Relaxed structures: Al6P5As

Biaxial strain was applied to Al6P5As in the (0001) plane. Positive strain is tensile. Indices refer to the conventional cell of the ordered crystal (P3m1). On the cubic axes of the simpler crystal in which P and As aren't told apart, (0001) is of the type {111}. The atoms and the rest of the lattice relaxed, so that the only stress is the imposed one.

Al6P5As (P3m1), -1% biaxial strain in the (0001) plane, relaxed in PBEsol (VASP):
{"group": "P3m1", "cell": {"a": 3.854, "c": 19.175}, "sites": [["Al", "1a", 0, 0, 0.0012], ["Al", "1a", 0, 0, 0.4962], ["Al", "1b", "1/3", "2/3", 0.3313], ["Al", "1b", "1/3", "2/3", 0.8362], ["Al", "1c", "2/3", "1/3", 0.1662], ["Al", "1c", "2/3", "1/3", 0.6713], ["As", "1a", 0, 0, 0.6239], ["P", "1a", 0, 0, 0.1247], ["P", "1b", "1/3", "2/3", 0.4548], ["P", "1b", "1/3", "2/3", 0.9597], ["P", "1c", "2/3", "1/3", 0.2897], ["P", "1c", "2/3", "1/3", 0.7947]]}

Al6P5As (P3m1), +1% biaxial strain in the (0001) plane, relaxed in PBEsol (VASP):
{"group": "P3m1", "cell": {"a": 3.932, "c": 18.963}, "sites": [["Al", "1a", 0, 0, 0.0004], ["Al", "1a", 0, 0, 0.4954], ["Al", "1b", "1/3", "2/3", 0.3305], ["Al", "1b", "1/3", "2/3", 0.8354], ["Al", "1c", "2/3", "1/3", 0.1655], ["Al", "1c", "2/3", "1/3", 0.6705], ["As", "1a", 0, 0, 0.6249], ["P", "1a", 0, 0, 0.1255], ["P", "1b", "1/3", "2/3", 0.4556], ["P", "1b", "1/3", "2/3", 0.9604], ["P", "1c", "2/3", "1/3", 0.2905], ["P", "1c", "2/3", "1/3", 0.7955]]}

Al6P5As (P3m1), +2% biaxial strain in the (0001) plane, relaxed in PBEsol (VASP):
{"group": "P3m1", "cell": {"a": 3.971, "c": 18.862}, "sites": [["Al", "1a", 0, 0, 0.0001], ["Al", "1a", 0, 0, 0.495], ["Al", "1b", "1/3", "2/3", 0.3301], ["Al", "1b", "1/3", "2/3", 0.835], ["Al", "1c", "2/3", "1/3", 0.1651], ["Al", "1c", "2/3", "1/3", 0.6701], ["As", "1a", 0, 0, 0.6253], ["P", "1a", 0, 0, 0.1258], ["P", "1b", "1/3", "2/3", 0.4559], ["P", "1b", "1/3", "2/3", 0.9608], ["P", "1c", "2/3", "1/3", 0.2909], ["P", "1c", "2/3", "1/3", 0.7958]]}

Al6P5As (P3m1), +2% biaxial strain in the (0001) plane, other dimensions held, relaxed in PBEsol (VASP):
{"group": "P3m1", "cell": {"a": 3.971, "c": 19.067}, "sites": [["Al", "1a", 0, 0, 0.0004], ["Al", "1a", 0, 0, 0.4954], ["Al", "1b", "1/3", "2/3", 0.3304], ["Al", "1b", "1/3", "2/3", 0.8353], ["Al", "1c", "2/3", "1/3", 0.1654], ["Al", "1c", "2/3", "1/3", 0.6704], ["As", "1a", 0, 0, 0.625], ["P", "1a", 0, 0, 0.1255], ["P", "1b", "1/3", "2/3", 0.4556], ["P", "1b", "1/3", "2/3", 0.9605], ["P", "1c", "2/3", "1/3", 0.2906], ["P", "1c", "2/3", "1/3", 0.7955]]}
